Relaxed structures: Hf3Ti2In3

Shear strain was applied to Hf3Ti2In3 between [001] and [100]. The strain is the decrease of the right angle between them, in hundredths of a radian. Indices refer to the conventional cell of the ordered crystal (Immm). On the tetragonal axes of the simpler crystal in which In and Hf aren't told apart, [001] is of the type <001> and [100] is of the type <110>. Only the atoms relaxed in the strained cells.

Hf3Ti2In3 (Immm), relaxed in PBEsol:
{"group": "Immm", "cell": {"a": 4.141, "b": 4.273, "c": 17.96}, "sites": [["Hf", "2a", 0, 0, 0], ["Hf", "4j", 0, 0.5, 0.1281], ["In", "2c", 0, 0, 0.5], ["In", "4j", 0, 0.5, 0.3663], ["Ti", "4i", 0, 0, 0.2488]]}

Hf3Ti2In3 (Immm), relaxed in HSE06:
{"group": "Immm", "cell": {"a": 4.138, "b": 4.327, "c": 18.29}, "sites": [["Hf", "2a", 0, 0, 0], ["Hf", "4j", 0, 0.5, 0.1287], ["In", "2c", 0, 0, 0.5], ["In", "4j", 0, 0.5, 0.3657], ["Ti", "4i", 0, 0, 0.2488]]}

Hf3Ti2In3 (Immm), +1.2% shear strain between [001] and [100], relaxed in r2SCAN:
{"group": "C2/m", "cell": {"a": 18.608, "b": 4.312, "c": 4.161, "beta": 102.23}, "sites": [["Hf", "2a", 0, 0, 0], ["Hf", "4i", 0.1278, 0.5, 0.1273], ["In", "2d", 0, 0.5, 0.5], ["In", "4i", 0.1339, 0, 0.634], ["Ti", "4i", 0.2487, 0, 0.2473]]}

Hf3Ti2In3 (Immm), +1.2% shear strain between [001] and [100], relaxed in PBEsol:
{"group": "C2/m", "cell": {"a": 18.383, "b": 4.273, "c": 4.141, "beta": 102.33}, "sites": [["Hf", "2a", 0, 0, 0], ["Hf", "4i", 0.1281, 0.5, 0.1276], ["In", "2d", 0, 0.5, 0.5], ["In", "4i", 0.1337, 0, 0.6336], ["Ti", "4i", 0.2488, 0, 0.2475]]}

Hf3Ti2In3 (Immm), +1.2% shear strain between [001] and [100], relaxed in HSE06:
{"group": "C2/m", "cell": {"a": 18.704, "b": 4.328, "c": 4.136, "beta": 102.09}, "sites": [["Hf", "2a", 0, 0, 0], ["Hf", "4i", 0.1287, 0.5, 0.1284], ["In", "2d", 0, 0.5, 0.5], ["In", "4i", 0.1342, 0, 0.6345], ["Ti", "4i", 0.2488, 0, 0.2473]]}

Hf3Ti2In3 (Immm), +2.4% shear strain between [001] and [100], relaxed in r2SCAN:
{"group": "C2/m", "cell": {"a": 18.56, "b": 4.312, "c": 4.161, "beta": 101.58}, "sites": [["Hf", "2a", 0, 0, 0], ["Hf", "4i", 0.1278, 0.5, 0.1269], ["In", "2d", 0, 0.5, 0.5], ["In", "4i", 0.1339, 0, 0.634], ["Ti", "4i", 0.2486, 0, 0.2459]]}

Hf3Ti2In3 (Immm), +2.4% shear strain between [001] and [100], relaxed in PBEsol:
{"group": "C2/m", "cell": {"a": 18.335, "b": 4.273, "c": 4.141, "beta": 101.67}, "sites": [["Hf", "2a", 0, 0, 0], ["Hf", "4i", 0.1282, 0.5, 0.1271], ["In", "2d", 0, 0.5, 0.5], ["In", "4i", 0.1337, 0, 0.6336], ["Ti", "4i", 0.2487, 0, 0.2463]]}

Hf3Ti2In3 (Immm), +2.4% shear strain between [001] and [100], relaxed in HSE06:
{"group": "C2/m", "cell": {"a": 18.656, "b": 4.328, "c": 4.136, "beta": 101.43}, "sites": [["Hf", "2a", 0, 0, 0], ["Hf", "4i", 0.1287, 0.5, 0.1282], ["In", "2d", 0, 0.5, 0.5], ["In", "4i", 0.1343, 0, 0.6348], ["Ti", "4i", 0.2488, 0, 0.2457]]}

Hf3Ti2In3 (Immm), +3.6% shear strain between [001] and [100], relaxed in r2SCAN:
{"group": "C2/m", "cell": {"a": 18.513, "b": 4.312, "c": 4.162, "beta": 100.92}, "sites": [["Hf", "2a", 0, 0, 0], ["Hf", "4i", 0.1278, 0.5, 0.1265], ["In", "2d", 0, 0.5, 0.5], ["In", "4i", 0.1339, 0, 0.6341], ["Ti", "4i", 0.2486, 0, 0.2445]]}

Hf3Ti2In3 (Immm), +3.6% shear strain between [001] and [100], relaxed in PBEsol:
{"group": "C2/m", "cell": {"a": 18.288, "b": 4.273, "c": 4.141, "beta": 101.02}, "sites": [["Hf", "2a", 0, 0, 0], ["Hf", "4i", 0.1282, 0.5, 0.1265], ["In", "2d", 0, 0.5, 0.5], ["In", "4i", 0.1337, 0, 0.6335], ["Ti", "4i", 0.2487, 0, 0.2451]]}

Hf3Ti2In3 (Immm), +3.6% shear strain between [001] and [100], relaxed in HSE06:
{"group": "C2/m", "cell": {"a": 18.609, "b": 4.328, "c": 4.137, "beta": 100.77}, "sites": [["Hf", "2a", 0, 0, 0], ["Hf", "4i", 0.1287, 0.5, 0.128], ["In", "2d", 0, 0.5, 0.5], ["In", "4i", 0.1343, 0, 0.6351], ["Ti", "4i", 0.2487, 0, 0.244]]}
